Relaxed structures: Mg3IrAu2

Films of Mg3IrAu2 were cut with (110) or (101) faces. Each has the bulk's composition, and bare surfaces. Indices refer to the conventional cell of the ordered crystal (P4/mmm). The in-plane lattice was held at the bulk's, and all atoms relaxed.

The (110) surface of Mg3IrAu2 (P4/mmm), 13.4 Å film, relaxed in r2SCAN:
36
Lattice="10.0855 0 0 0 4.4338 0 0 0 24.153" pbc="T T F"
Mg 3.523 2.217 6.44
Mg 6.562 2.217 6.44
Mg 0 2.217 6.503
Au 1.854 0 6.646
Au 8.232 0 6.646
Ir 5.043 0 6.668
Mg 0 0 8.731
Ir 5.043 2.217 8.724
Mg 3.548 0 8.8
Mg 6.537 0 8.8
Au 1.762 2.217 8.762
Au 8.323 2.217 8.762
Au 1.779 0 10.978
Ir 5.043 0 10.986
Au 8.307 0 10.978
Mg 0 2.217 10.97
Mg 3.553 2.217 10.954
Mg 6.532 2.217 10.954
Mg 0 0 13.183
Mg 3.553 0 13.199
Mg 6.532 0 13.199
Au 1.779 2.217 13.175
Ir 5.043 2.217 13.167
Au 8.307 2.217 13.175
Au 1.762 0 15.391
Ir 5.043 0 15.429
Au 8.323 0 15.391
Mg 0 2.217 15.422
Mg 3.548 2.217 15.353
Mg 6.537 2.217 15.353
Au 1.854 2.217 17.507
Ir 5.043 2.217 17.485
Au 8.232 2.217 17.507
Mg 0 0 17.65
Mg 3.523 0 17.713
Mg 6.562 0 17.713

The (110) surface of Mg3IrAu2 (P4/mmm), 13.4 Å film, relaxed in PBEsol:
36
Lattice="10.0673 0 0 0 4.4139 0 0 0 24.153" pbc="T T F"
Mg 3.499 2.207 6.413
Mg 6.568 2.207 6.413
Mg 0 2.207 6.502
Au 1.851 0 6.694
Au 8.216 0 6.694
Ir 5.034 0 6.782
Ir 5.034 2.207 8.683
Mg 0 0 8.754
Au 1.751 2.207 8.754
Au 8.316 2.207 8.754
Mg 3.508 0 8.861
Mg 6.559 0 8.861
Mg 3.532 2.207 10.935
Mg 6.536 2.207 10.935
Au 1.766 0 11.003
Ir 5.034 0 11.023
Au 8.301 0 11.003
Mg 0 2.207 10.96
Au 1.766 2.207 13.15
Ir 5.034 2.207 13.13
Au 8.301 2.207 13.15
Mg 0 0 13.193
Mg 3.532 0 13.218
Mg 6.536 0 13.218
Mg 3.508 2.207 15.292
Mg 6.559 2.207 15.292
Au 1.751 0 15.399
Au 8.316 0 15.399
Mg 0 2.207 15.399
Ir 5.034 0 15.47
Ir 5.034 2.207 17.371
Au 1.851 2.207 17.459
Au 8.216 2.207 17.459
Mg 0 0 17.651
Mg 3.499 0 17.74
Mg 6.568 0 17.74

The (101) surface of Mg3IrAu2 (P4/mmm), 15.0 Å film, relaxed in r2SCAN:
30
Lattice="10.5613 0 0 0 3.1352 0 0 0 27.1224" pbc="T T F"
Mg 5.844 0 6.57
Au 1.367 1.568 6.719
Mg 9.757 0 7.428
Ir 4.086 1.568 7.662
Au 7.501 1.568 8.173
Mg 2.242 0 8.745
Mg 5.236 0 9.486
Au 0.052 1.568 9.712
Mg 8.422 0 10.444
Ir 3.328 1.568 10.617
Au 6.371 1.568 11.542
Mg 1.395 0 11.638
Au 9.715 1.568 12.542
Mg 4.261 0 12.565
Mg 7.615 0 13.561
Ir 2.335 1.568 13.561
Mg 0.408 0 14.557
Au 5.515 1.568 14.58
Mg 3.274 0 15.484
Au 8.86 1.568 15.581
Ir 1.341 1.568 16.505
Mg 6.809 0 16.679
Au 4.617 1.568 17.411
Mg 9.995 0 17.636
Mg 2.427 0 18.378
Au 7.729 1.568 18.949
Ir 0.583 1.568 19.46
Mg 5.473 0 19.695
Au 3.302 1.568 20.404
Mg 9.386 0 20.553

The (101) surface of Mg3IrAu2 (P4/mmm), 15.0 Å film, relaxed in PBEsol:
30
Lattice="10.5396 0 0 0 3.1211 0 0 0 27.1224" pbc="T T F"
Mg 5.808 0 6.587
Au 1.383 1.561 6.753
Mg 9.731 0 7.427
Ir 4.055 1.561 7.71
Au 7.469 1.561 8.198
Mg 2.208 0 8.786
Mg 5.25 0 9.51
Au 0.026 1.561 9.706
Mg 8.388 0 10.446
Ir 3.335 1.561 10.64
Mg 1.377 0 11.637
Au 6.352 1.561 11.571
Au 9.683 1.561 12.519
Mg 4.266 0 12.591
Mg 7.6 0 13.561
Ir 2.33 1.561 13.561
Mg 0.393 0 14.531
Au 5.516 1.561 14.603
Mg 3.282 0 15.485
Au 8.847 1.561 15.552
Ir 1.324 1.561 16.482
Mg 6.812 0 16.676
Au 4.634 1.561 17.416
Mg 9.949 0 17.612
Mg 2.452 0 18.336
Au 7.73 1.561 18.924
Ir 0.605 1.561 19.412
Mg 5.468 0 19.696
Au 3.277 1.561 20.37
Mg 9.391 0 20.535
